Relaxed structures: Ir4Ga3Al

In Ir4Ga3Al, every Al atom was replaced by Si, Zn or Ge. Each began in the structure of Ir4Ga3Al, and the atoms and the lattice relaxed within its symmetry.

Ir4Ga3Al (P4/mmm), relaxed in LDA (VASP):
{"group": "P4/mmm", "cell": {"a": 2.965, "c": 12.265}, "sites": [["Al", "1d", 0.5, 0.5, 0.5], ["Ga", "1c", 0.5, 0.5, 0], ["Ga", "2h", 0.5, 0.5, 0.2515], ["Ir", "2g", 0, 0, 0.1272], ["Ir", "2g", 0, 0, 0.3777]]}

Ir4Ga3Al (P4/mmm), relaxed in r2SCAN-L (VASP):
{"group": "P4/mmm", "cell": {"a": 2.998, "c": 12.447}, "sites": [["Al", "1d", 0.5, 0.5, 0.5], ["Ga", "1c", 0.5, 0.5, 0], ["Ga", "2h", 0.5, 0.5, 0.2522], ["Ir", "2g", 0, 0, 0.128], ["Ir", "2g", 0, 0, 0.379]]}

Ir4Ga3Al (P4/mmm), relaxed in HSE06 (our DFT code):
{"group": "P4/mmm", "cell": {"a": 3.011, "c": 12.074}, "sites": [["Al", "1d", 0.5, 0.5, 0.5], ["Ga", "1c", 0.5, 0.5, 0], ["Ga", "2h", 0.5, 0.5, 0.2511], ["Ir", "2g", 0, 0, 0.1261], ["Ir", "2g", 0, 0, 0.3774]]}

Ir4Ga3Al (P4/mmm), relaxed in vdW-DF-C09 (SIESTA):
{"group": "P4/mmm", "cell": {"a": 2.986, "c": 12.509}, "sites": [["Al", "1d", 0.5, 0.5, 0.5], ["Ga", "1c", 0.5, 0.5, 0], ["Ga", "2h", 0.5, 0.5, 0.2521], ["Ir", "2g", 0, 0, 0.1281], ["Ir", "2g", 0, 0, 0.3789]]}

Ir4Ga3Si (P4/mmm), unstable to distortion according to a learned potential, relaxed in LDA (VASP):
{"group": "P4/mmm", "cell": {"a": 2.867, "c": 13.137}, "sites": [["Ga", "1c", 0.5, 0.5, 0], ["Ga", "2h", 0.5, 0.5, 0.2498], ["Ir", "2g", 0, 0, 0.1254], ["Ir", "2g", 0, 0, 0.3874], ["Si", "1d", 0.5, 0.5, 0.5]]}

Ir4Ga3Si (P4/mmm), unstable to distortion according to a learned potential, relaxed in r2SCAN (our DFT code):
{"group": "P4/mmm", "cell": {"a": 2.871, "c": 13.358}, "sites": [["Ga", "1c", 0.5, 0.5, 0], ["Ga", "2h", 0.5, 0.5, 0.2501], ["Ir", "2g", 0, 0, 0.1255], ["Ir", "2g", 0, 0, 0.3897], ["Si", "1d", 0.5, 0.5, 0.5]]}

Ir4Ga3Si (P4/mmm), unstable to distortion according to a learned potential, relaxed in HSE06 (our DFT code):
{"group": "P4/mmm", "cell": {"a": 2.874, "c": 13.261}, "sites": [["Ga", "1c", 0.5, 0.5, 0], ["Ga", "2h", 0.5, 0.5, 0.2499], ["Ir", "2g", 0, 0, 0.1257], ["Ir", "2g", 0, 0, 0.3899], ["Si", "1d", 0.5, 0.5, 0.5]]}

Ir4Ga3Zn (P4/mmm), relaxed in LDA (VASP):
{"group": "P4/mmm", "cell": {"a": 2.995, "c": 11.975}, "sites": [["Ga", "1c", 0.5, 0.5, 0], ["Ga", "2h", 0.5, 0.5, 0.2545], ["Ir", "2g", 0, 0, 0.1248], ["Ir", "2g", 0, 0, 0.3731], ["Zn", "1d", 0.5, 0.5, 0.5]]}

Ir4Ga3Zn (P4/mmm), relaxed in r2SCAN (our DFT code):
{"group": "P4/mmm", "cell": {"a": 3.017, "c": 12.067}, "sites": [["Ga", "1c", 0.5, 0.5, 0], ["Ga", "2h", 0.5, 0.5, 0.2546], ["Ir", "2g", 0, 0, 0.1244], ["Ir", "2g", 0, 0, 0.3723], ["Zn", "1d", 0.5, 0.5, 0.5]]}

Ir4Ga3Zn (P4/mmm), relaxed in HSE06 (our DFT code):
{"group": "P4/mmm", "cell": {"a": 3.015, "c": 12.057}, "sites": [["Ga", "1c", 0.5, 0.5, 0], ["Ga", "2h", 0.5, 0.5, 0.2547], ["Ir", "2g", 0, 0, 0.124], ["Ir", "2g", 0, 0, 0.3711], ["Zn", "1d", 0.5, 0.5, 0.5]]}

Ir4Ga3Ge (P4/mmm), relaxed in LDA (VASP):
{"group": "P4/mmm", "cell": {"a": 2.9, "c": 13.082}, "sites": [["Ga", "1c", 0.5, 0.5, 0], ["Ga", "2h", 0.5, 0.5, 0.2462], ["Ge", "1d", 0.5, 0.5, 0.5], ["Ir", "2g", 0, 0, 0.1234], ["Ir", "2g", 0, 0, 0.374]]}

Ir4Ga3Ge (P4/mmm), relaxed in r2SCAN (our DFT code):
{"group": "P4/mmm", "cell": {"a": 2.909, "c": 13.263}, "sites": [["Ga", "1c", 0.5, 0.5, 0], ["Ga", "2h", 0.5, 0.5, 0.2466], ["Ge", "1d", 0.5, 0.5, 0.5], ["Ir", "2g", 0, 0, 0.1236], ["Ir", "2g", 0, 0, 0.3762]]}

Ir4Ga3Ge (P4/mmm), relaxed in r2SCAN-L (VASP):
{"group": "P4/mmm", "cell": {"a": 2.935, "c": 13.289}, "sites": [["Ga", "1c", 0.5, 0.5, 0], ["Ga", "2h", 0.5, 0.5, 0.2464], ["Ge", "1d", 0.5, 0.5, 0.5], ["Ir", "2g", 0, 0, 0.1235], ["Ir", "2g", 0, 0, 0.3746]]}

Ir4Ga3Ge (P4/mmm), relaxed in HSE06 (our DFT code):
{"group": "P4/mmm", "cell": {"a": 2.905, "c": 13.229}, "sites": [["Ga", "1c", 0.5, 0.5, 0], ["Ga", "2h", 0.5, 0.5, 0.2463], ["Ge", "1d", 0.5, 0.5, 0.5], ["Ir", "2g", 0, 0, 0.1234], ["Ir", "2g", 0, 0, 0.3773]]}

Ir4Ga3Ge (P4/mmm), relaxed in vdW-DF-C09 (SIESTA):
{"group": "P4/mmm", "cell": {"a": 2.929, "c": 13.271}, "sites": [["Ga", "1c", 0.5, 0.5, 0], ["Ga", "2h", 0.5, 0.5, 0.2468], ["Ge", "1d", 0.5, 0.5, 0.5], ["Ir", "2g", 0, 0, 0.124], ["Ir", "2g", 0, 0, 0.375]]}
